Relaxed structures: PdCu

In PdCu, every Pd atom was replaced by Ag or Au. Each began in the structure of PdCu, and the atoms and the lattice relaxed within its symmetry.

AgCu (Pm-3m), relaxed in PBEsol+SOC (VASP):
{"group": "Pm-3m", "cell": {"a": 3.039}, "sites": [["Ag", "1a", 0, 0, 0], ["Cu", "1b", 0.5, 0.5, 0.5]]}

AgCu (Pm-3m), relaxed in SCAN+rVV10 (VASP):
{"group": "Pm-3m", "cell": {"a": 3.043}, "sites": [["Ag", "1a", 0, 0, 0], ["Cu", "1b", 0.5, 0.5, 0.5]]}

AgCu (Pm-3m), relaxed in rSCAN (GPAW):
{"group": "Pm-3m", "cell": {"a": 3.068}, "sites": [["Ag", "1a", 0, 0, 0], ["Cu", "1b", 0.5, 0.5, 0.5]]}

AuCu (Pm-3m), relaxed in PBEsol+SOC (VASP):
{"group": "Pm-3m", "cell": {"a": 3.046}, "sites": [["Au", "1a", 0, 0, 0], ["Cu", "1b", 0.5, 0.5, 0.5]]}

AuCu (Pm-3m), relaxed in SCAN+rVV10 (VASP):
{"group": "Pm-3m", "cell": {"a": 3.041}, "sites": [["Au", "1a", 0, 0, 0], ["Cu", "1b", 0.5, 0.5, 0.5]]}

AuCu (Pm-3m), relaxed in optB88-vdW (SIESTA):
{"group": "Pm-3m", "cell": {"a": 3.116}, "sites": [["Au", "1a", 0, 0, 0], ["Cu", "1b", 0.5, 0.5, 0.5]]}

AgCu (Pm-3m), held on the lattice of PdCu, relaxed in PBEsol+SOC (VASP):
{"group": "Pm-3m", "cell": {"a": 2.962}, "sites": [["Ag", "1a", 0, 0, 0], ["Cu", "1b", 0.5, 0.5, 0.5]]}

AgCu (Pm-3m), held on the lattice of PdCu, relaxed in SCAN+rVV10 (VASP):
{"group": "Pm-3m", "cell": {"a": 2.958}, "sites": [["Ag", "1a", 0, 0, 0], ["Cu", "1b", 0.5, 0.5, 0.5]]}

AgCu (Pm-3m), held on the lattice of PdCu, relaxed in rSCAN (GPAW):
{"group": "Pm-3m", "cell": {"a": 2.985}, "sites": [["Ag", "1a", 0, 0, 0], ["Cu", "1b", 0.5, 0.5, 0.5]]}

AgCu (Pm-3m), held on the lattice of PdCu, relaxed in optB88-vdW (SIESTA):
{"group": "Pm-3m", "cell": {"a": 3.016}, "sites": [["Ag", "1a", 0, 0, 0], ["Cu", "1b", 0.5, 0.5, 0.5]]}
